Relaxed structures: KCuS2

Films of KCuS2 with (100) faces were cut to different thicknesses. Each has the bulk's composition, and bare surfaces. Indices refer to the conventional cell of the ordered crystal (Cmcm). The in-plane lattice was held at the bulk's, and all atoms relaxed.

The (100) surface of KCuS2 (Cmcm), 5.4 Å film, relaxed in PBEsol (VASP):
16
Lattice="6.604 0 0 0 12.85 0 0 0 15.6914" pbc="T T F"
K 1.651 2.495 6.57
K 4.953 10.355 6.57
S 3.328 5.002 6.687
S 6.578 5.002 6.687
Cu 1.651 6.399 6.671
Cu 4.953 6.451 6.671
S 0.026 7.848 6.687
S 3.276 7.848 6.687
Cu 4.953 0.026 9.021
S 0.026 1.423 9.004
S 3.276 1.423 9.004
S 3.328 11.427 9.004
S 6.578 11.427 9.004
Cu 1.651 12.824 9.021
K 4.953 3.93 9.121
K 1.651 8.92 9.121

The (100) surface of KCuS2 (Cmcm), 8.1 Å film, relaxed in PBEsol (VASP):
24
Lattice="6.604 0 0 0 12.85 0 0 0 18.3828" pbc="T T F"
Cu 1.651 6.387 6.435
Cu 4.953 6.463 6.435
S 3.34 5.001 6.456
S 6.566 5.001 6.456
S 0.038 7.849 6.456
S 3.264 7.849 6.456
K 1.651 2.57 6.704
K 4.953 10.28 6.704
Cu 4.953 0.022 9.191
S 0.016 1.436 9.191
S 3.286 1.436 9.191
K 4.953 4.42 9.191
K 1.651 8.43 9.191
S 3.318 11.414 9.191
S 6.588 11.414 9.191
Cu 1.651 12.828 9.191
K 1.651 2.57 11.678
K 4.953 10.28 11.678
S 3.34 5.001 11.926
S 6.566 5.001 11.926
Cu 1.651 6.387 11.948
Cu 4.953 6.463 11.948
S 0.038 7.849 11.926
S 3.264 7.849 11.926

The (100) surface of KCuS2 (Cmcm), 10.8 Å film, relaxed in PBEsol (VASP):
32
Lattice="6.604 0 0 0 12.85 0 0 0 21.0742" pbc="T T F"
S 3.34 5.002 6.527
S 6.566 5.002 6.527
Cu 1.651 6.387 6.509
Cu 4.953 6.463 6.509
S 0.038 7.848 6.527
S 3.264 7.848 6.527
K 1.651 2.554 6.648
K 4.953 10.296 6.648
Cu 4.953 0.027 9.116
S 0.021 1.433 9.12
S 3.281 1.433 9.12
S 3.323 11.417 9.12
S 6.583 11.417 9.12
Cu 1.651 12.823 9.116
K 4.953 4.258 9.193
K 1.651 8.592 9.193
K 1.651 2.167 11.881
K 4.953 10.683 11.881
S 3.323 4.992 11.954
S 6.583 4.992 11.954
Cu 1.651 6.398 11.958
Cu 4.953 6.452 11.958
S 0.021 7.858 11.954
S 3.281 7.858 11.954
K 4.953 3.871 14.426
K 1.651 8.979 14.426
S 0.038 1.423 14.548
S 3.264 1.423 14.548
S 3.34 11.427 14.548
S 6.566 11.427 14.548
Cu 4.953 0.038 14.565
Cu 1.651 12.812 14.565

The (100) surface of KCuS2 (Cmcm), 13.5 Å film, relaxed in PBEsol (VASP):
40
Lattice="6.604 0 0 0 12.85 0 0 0 23.7656" pbc="T T F"
S 3.339 5.002 6.468
S 6.567 5.002 6.468
Cu 1.651 6.388 6.453
Cu 4.953 6.463 6.453
S 0.037 7.849 6.468
S 3.265 7.849 6.468
K 1.651 2.561 6.688
K 4.953 10.289 6.688
K 4.953 4.281 9.142
K 1.651 8.569 9.142
Cu 4.953 0.027 9.162
S 0.022 1.433 9.167
S 3.28 1.433 9.167
S 3.324 11.417 9.167
S 6.582 11.417 9.167
Cu 1.651 12.823 9.162
K 1.651 2.275 11.883
S 3.329 4.994 11.883
S 6.577 4.994 11.883
Cu 1.651 6.392 11.883
Cu 4.953 6.458 11.883
S 0.027 7.856 11.883
S 3.275 7.856 11.883
K 4.953 10.575 11.883
Cu 4.953 0.027 14.604
S 0.022 1.433 14.598
S 3.28 1.433 14.598
K 4.953 4.281 14.624
K 1.651 8.569 14.624
S 3.324 11.417 14.598
S 6.582 11.417 14.598
Cu 1.651 12.823 14.604
K 1.651 2.561 17.077
K 4.953 10.289 17.077
S 3.339 5.002 17.297
S 6.567 5.002 17.297
Cu 1.651 6.388 17.312
Cu 4.953 6.463 17.312
S 0.037 7.849 17.297
S 3.265 7.849 17.297
